Relaxed structures: Ti5As3

One point defect at a time was put into Ti5As3: Ti vacancy (5-fold site); As vacancy. The perfect cell has 32 atoms. Its lattice was held, and the atoms relaxed.

A neutral Ti vacancy (5-fold site) in Ti5As3 (P63/mcm), 32-atom cell, relaxed in r2SCAN:
{"group": "Amm2", "cell": {"a": 10.342, "b": 13.022, "c": 7.518}, "sites": [["As", "2a", 0, 0, 0.623], ["As", "2b", 0.5, 0, 0.6155], ["As", "4c", 0.2477, 0, 0.3798], ["As", "4d", 0, 0.191, 0.1921], ["As", "4e", 0.5, 0.1795, 0.1917], ["As", "8f", 0.2504, 0.1922, 0.8077], ["Ti", "2a", 0, 0, 0.2628], ["Ti", "4c", 0.252, 0, 0.7454], ["Ti", "4d", 0, 0.132, 0.8715], ["Ti", "4e", 0.5, 0.1327, 0.8649], ["Ti", "8f", 0.1243, 0.1655, 0.5006], ["Ti", "8f", 0.2498, 0.1282, 0.1282], ["Ti", "8f", 0.3745, 0.1666, 0.5014]]}

A neutral Ti vacancy (5-fold site) in Ti5As3 (P63/mcm), 32-atom cell, relaxed in PBEsol:
{"group": "Amm2", "cell": {"a": 10.243, "b": 12.91, "c": 7.453}, "sites": [["As", "2a", 0, 0, 0.6198], ["As", "2b", 0.5, 0, 0.611], ["As", "4c", 0.2493, 0, 0.3817], ["As", "4d", 0, 0.1922, 0.1935], ["As", "4e", 0.5, 0.1797, 0.1926], ["As", "8f", 0.2503, 0.1927, 0.8075], ["Ti", "2a", 0, 0, 0.2604], ["Ti", "4c", 0.2524, 0, 0.7448], ["Ti", "4d", 0, 0.1303, 0.8729], ["Ti", "4e", 0.5, 0.1312, 0.8647], ["Ti", "8f", 0.1245, 0.1657, 0.5009], ["Ti", "8f", 0.2486, 0.1276, 0.1278], ["Ti", "8f", 0.3748, 0.1675, 0.5019]]}

A neutral As vacancy in Ti5As3 (P63/mcm), 32-atom cell, relaxed in r2SCAN:
{"group": "Amm2", "cell": {"a": 10.342, "b": 13.022, "c": 7.518}, "sites": [["As", "2a", 0, 0, 0.6187], ["As", "4c", 0.2578, 0, 0.3915], ["As", "4d", 0, 0.1911, 0.192], ["As", "4e", 0.5, 0.187, 0.1855], ["As", "8f", 0.2501, 0.19, 0.8072], ["Ti", "2a", 0, 0, 0.2614], ["Ti", "2b", 0.5, 0, 0.2956], ["Ti", "4c", 0.258, 0, 0.7382], ["Ti", "4d", 0, 0.1298, 0.8709], ["Ti", "4e", 0.5, 0.1155, 0.8589], ["Ti", "8f", 0.1244, 0.1678, 0.5001], ["Ti", "8f", 0.2471, 0.1273, 0.1287], ["Ti", "8f", 0.3747, 0.1717, 0.4977]]}

A neutral As vacancy in Ti5As3 (P63/mcm), 32-atom cell, relaxed in PBEsol:
{"group": "Amm2", "cell": {"a": 10.243, "b": 12.91, "c": 7.453}, "sites": [["As", "2a", 0, 0, 0.6154], ["As", "4c", 0.2568, 0, 0.3921], ["As", "4d", 0, 0.1922, 0.1926], ["As", "4e", 0.5, 0.1886, 0.1868], ["As", "8f", 0.2508, 0.1912, 0.8063], ["Ti", "2a", 0, 0, 0.2582], ["Ti", "2b", 0.5, 0, 0.2886], ["Ti", "4c", 0.2523, 0, 0.7421], ["Ti", "4d", 0, 0.1288, 0.8716], ["Ti", "4e", 0.5, 0.1177, 0.8619], ["Ti", "8f", 0.1247, 0.1676, 0.5], ["Ti", "8f", 0.2479, 0.1267, 0.1275], ["Ti", "8f", 0.3753, 0.1703, 0.4983]]}
